Relaxed structures: Ga6N2P3As

In Ga6N2P3As, every Ga atom was replaced by Al or In. Each began in the structure of Ga6N2P3As, and the atoms and the lattice relaxed within its symmetry.

Ga6N2P3As (P3m1), relaxed in vdW-DF2 (VASP):
{"group": "P3m1", "cell": {"a": 3.815, "c": 18.623}, "sites": [["As", "1a", 0, 0, 0.9512], ["Ga", "1a", 0, 0, 0.3611], ["Ga", "1a", 0, 0, 0.8148], ["Ga", "1b", "1/3", "2/3", 0.007], ["Ga", "1b", "1/3", "2/3", 0.5002], ["Ga", "1c", "2/3", "1/3", 0.184], ["Ga", "1c", "2/3", "1/3", 0.6373], ["N", "1a", 0, 0, 0.4691], ["N", "1b", "1/3", "2/3", 0.6077], ["P", "1b", "1/3", "2/3", 0.1361], ["P", "1c", "2/3", "1/3", 0.313], ["P", "1c", "2/3", "1/3", 0.7686]]}

Al6N2P3As (P3m1), relaxed in PBEsol (our DFT code):
{"group": "P3m1", "cell": {"a": 3.63, "c": 18.086}, "sites": [["Al", "1a", 0, 0, 0.3691], ["Al", "1a", 0, 0, 0.8131], ["Al", "1b", "1/3", "2/3", 0.006], ["Al", "1b", "1/3", "2/3", 0.5014], ["Al", "1c", "2/3", "1/3", 0.1869], ["Al", "1c", "2/3", "1/3", 0.6324], ["As", "1a", 0, 0, 0.9476], ["N", "1a", 0, 0, 0.4737], ["N", "1b", "1/3", "2/3", 0.6052], ["P", "1b", "1/3", "2/3", 0.1355], ["P", "1c", "2/3", "1/3", 0.3166], ["P", "1c", "2/3", "1/3", 0.7625]]}

Al6N2P3As (P3m1), relaxed in vdW-DF2 (VASP):
{"group": "P3m1", "cell": {"a": 3.725, "c": 18.323}, "sites": [["Al", "1a", 0, 0, 0.3662], ["Al", "1a", 0, 0, 0.8132], ["Al", "1b", "1/3", "2/3", 0.0064], ["Al", "1b", "1/3", "2/3", 0.5015], ["Al", "1c", "2/3", "1/3", 0.1858], ["Al", "1c", "2/3", "1/3", 0.6346], ["As", "1a", 0, 0, 0.9494], ["N", "1a", 0, 0, 0.4708], ["N", "1b", "1/3", "2/3", 0.605], ["P", "1b", "1/3", "2/3", 0.1364], ["P", "1c", "2/3", "1/3", 0.3158], ["P", "1c", "2/3", "1/3", 0.7648]]}

In6N2P3As (P3m1), relaxed in PBEsol (our DFT code):
{"group": "P3m1", "cell": {"a": 3.965, "c": 19.62}, "sites": [["As", "1a", 0, 0, 0.9489], ["In", "1a", 0, 0, 0.3626], ["In", "1a", 0, 0, 0.8156], ["In", "1b", "1/3", "2/3", 0.0062], ["In", "1b", "1/3", "2/3", 0.4998], ["In", "1c", "2/3", "1/3", 0.1843], ["In", "1c", "2/3", "1/3", 0.6366], ["N", "1a", 0, 0, 0.4729], ["N", "1b", "1/3", "2/3", 0.6096], ["P", "1b", "1/3", "2/3", 0.1342], ["P", "1c", "2/3", "1/3", 0.3124], ["P", "1c", "2/3", "1/3", 0.7668]]}

In6N2P3As (P3m1), relaxed in vdW-DF2 (VASP):
{"group": "P3m1", "cell": {"a": 4.136, "c": 20.343}, "sites": [["As", "1a", 0, 0, 0.9502], ["In", "1a", 0, 0, 0.3608], ["In", "1a", 0, 0, 0.8155], ["In", "1b", "1/3", "2/3", 0.0067], ["In", "1b", "1/3", "2/3", 0.4999], ["In", "1c", "2/3", "1/3", 0.1839], ["In", "1c", "2/3", "1/3", 0.6377], ["N", "1a", 0, 0, 0.4706], ["N", "1b", "1/3", "2/3", 0.6092], ["P", "1b", "1/3", "2/3", 0.1351], ["P", "1c", "2/3", "1/3", 0.3122], ["P", "1c", "2/3", "1/3", 0.7683]]}

Al6N2P3As (P3m1), held on the lattice of Ga6N2P3As, relaxed in r2SCAN (our DFT code):
{"group": "P3m1", "cell": {"a": 3.674, "c": 18.002}, "sites": [["Al", "1a", 0, 0, 0.3678], ["Al", "1a", 0, 0, 0.8137], ["Al", "1b", "1/3", "2/3", 0.0048], ["Al", "1b", "1/3", "2/3", 0.5014], ["Al", "1c", "2/3", "1/3", 0.1856], ["Al", "1c", "2/3", "1/3", 0.6336], ["As", "1a", 0, 0, 0.9488], ["N", "1a", 0, 0, 0.4728], ["N", "1b", "1/3", "2/3", 0.6052], ["P", "1b", "1/3", "2/3", 0.1356], ["P", "1c", "2/3", "1/3", 0.3166], ["P", "1c", "2/3", "1/3", 0.764]]}

Al6N2P3As (P3m1), held on the lattice of Ga6N2P3As, relaxed in PBEsol (our DFT code):
{"group": "P3m1", "cell": {"a": 3.662, "c": 18.022}, "sites": [["Al", "1a", 0, 0, 0.3687], ["Al", "1a", 0, 0, 0.8128], ["Al", "1b", "1/3", "2/3", 0.0057], ["Al", "1b", "1/3", "2/3", 0.5012], ["Al", "1c", "2/3", "1/3", 0.1865], ["Al", "1c", "2/3", "1/3", 0.6323], ["As", "1a", 0, 0, 0.948], ["N", "1a", 0, 0, 0.4737], ["N", "1b", "1/3", "2/3", 0.6053], ["P", "1b", "1/3", "2/3", 0.1359], ["P", "1c", "2/3", "1/3", 0.3168], ["P", "1c", "2/3", "1/3", 0.763]]}

Al6N2P3As (P3m1), held on the lattice of Ga6N2P3As, relaxed in vdW-DF2 (VASP):
{"group": "P3m1", "cell": {"a": 3.814, "c": 18.624}, "sites": [["Al", "1a", 0, 0, 0.3657], ["Al", "1a", 0, 0, 0.8131], ["Al", "1b", "1/3", "2/3", 0.0064], ["Al", "1b", "1/3", "2/3", 0.5015], ["Al", "1c", "2/3", "1/3", 0.1856], ["Al", "1c", "2/3", "1/3", 0.6348], ["As", "1a", 0, 0, 0.9504], ["N", "1a", 0, 0, 0.4696], ["N", "1b", "1/3", "2/3", 0.6042], ["P", "1b", "1/3", "2/3", 0.137], ["P", "1c", "2/3", "1/3", 0.3161], ["P", "1c", "2/3", "1/3", 0.7656]]}
